Relaxed structures: Fe7Co4Ni3

The amount of Zn in Fe7Co4Ni3 was varied, by putting it in place of one Fe atom (site 3 of 4) in cells of 28 and 14 atoms. In each cell the atoms and the lattice relaxed.

Zn substituting for Fe (site 3 of 4) in Fe7Co4Ni3 (P4/mmm), 7.14% Zn, spin-polarized, relaxed in PBEsol:
28
Lattice="0 -2.8505 2.8505 0 -2.8505 -2.8505 19.0046 2.8505 0" pbc="T T T"
Co 1.357 -1.425 -1.425
Ni 4.054 -1.425 -1.425
Co 6.846 -1.425 -1.425
Ni 9.523 -1.425 -1.425
Co 12.221 -1.425 -1.425
Ni 14.919 -1.425 -1.425
Co 17.61 -1.425 -1.425
Fe 2.7 -2.851 0
Fe 5.46 -2.851 0
Fe 8.164 -2.851 0
Fe 10.876 -2.851 0
Fe 13.561 -2.851 0
Fe 16.273 -2.851 0
Fe 18.986 -2.851 0
Fe 2.707 0 0
Zn 5.427 0 0
Fe 8.149 0 0
Fe 10.878 0 0
Fe 13.564 0 0
Fe 16.276 0 0
Fe 18.99 0 0
Co 1.357 -1.425 1.425
Ni 4.054 -1.425 1.425
Co 6.846 -1.425 1.425
Ni 9.523 -1.425 1.425
Co 12.221 -1.425 1.425
Ni 14.919 -1.425 1.425
Co 17.61 -1.425 1.425

Zn substituting for Fe (site 3 of 4) in Fe7Co4Ni3 (P4/mmm), 14.3% Zn, spin-polarized, relaxed in PBEsol:
14
Lattice="0 2.8421 0 0 0 2.8421 19.2111 0 0" pbc="T T T"
Fe 2.706 0 0
Zn 5.502 0 0
Fe 8.255 0 0
Fe 11.013 0 0
Fe 13.714 0 0
Fe 16.448 0 0
Fe 19.175 0 0
Co 1.342 1.421 1.421
Ni 4.059 1.421 1.421
Co 6.986 1.421 1.421
Ni 9.648 1.421 1.421
Co 12.364 1.421 1.421
Ni 15.082 1.421 1.421
Co 17.789 1.421 1.421
